Orthorhombic Ba2CoO3 from first principles

This crystal was modelled from Ca2CuO3 (Immm) by replacing Cu by Co, then replacing Ca by Ba.

The geometry is from r2SCAN (our DFT code, 500 eV cutoff) under symmetry constraints. Single-point runs followed with PBEsol+SOC (VASP). Values from PBEsol (our DFT code) follow a separate relaxation.

Computing times, on virtual CPUs of a shared AMD EPYC server
Method | k-points | One run
r2SCAN (our DFT code) | 11×11×11 | 4.3 min on 1 CPU
PBEsol (our DFT code) | 11×11×11 | 2 min on 1 CPU
PBEsol+SOC (VASP) | 11×11×11 | not given
r2SCAN (our DFT code, second run) | 11×11×11 | 2.7 min on 1 CPU
HSE06 (our DFT code) | 9×9×9 | 71 s on 12 CPUs
One run is the wall time to compute the 6-atom cell from scratch, at fixed geometry with those k-points, plus any analysis of its bands, orbitals and charges, which differs between methods.

r2SCAN often misses the gap of magnetic compounds like this one. The density of states is a broadened average over interpolated bands, and can be 20% or more from the value at the Fermi level itself. Bulk Ba2CoO3 was computed with parallel spins. At its relaxed geometry under PBEsol, the lower of two antiparallel starts ends within 15 meV per magnetic atom, so the true order is left open.

Formation energy (eV/atom): r2SCAN gives −2.262, PBEsol gives −2.083
Spin moment per atom (μB): r2SCAN gives 0.26, PBEsol gives 0.26, PBEsol+SOC gives 0.26
Volume per atom (Å³): r2SCAN gives 16.82, PBEsol gives 16.12
Bulk modulus (GPa): PBEsol gives 90
Density of states at E_F (states/eV per atom): r2SCAN gives 0.32, PBEsol gives 0.78, PBEsol+SOC gives 0.77

It has no band gap in r2SCAN, and the states at the Fermi level are mainly Co d. The machine-learned potential CHGNet 0.3.0 disagrees on the bulk modulus, giving 62 GPa. PBEsol+DMFT in the program w2dynamics has no result, as its moments came out too far above those with which the cell was relaxed.

At 0 K, r2SCAN finds no imaginary vibration at the zone centre.

The crystal is orthorhombic (Immm). Its primitive cell in extended XYZ format, in Å:
6
Lattice="-3.8653 0 0 0 4.0183 0 1.9326 -2.0091 -6.4978" pbc="T T T"
O 0 2.009 0
O -1.933 2.009 -4.616
O 0 0 -1.882
Ba -1.933 2.009 -1.868
Ba 0 0 -4.629
Co 0 0 0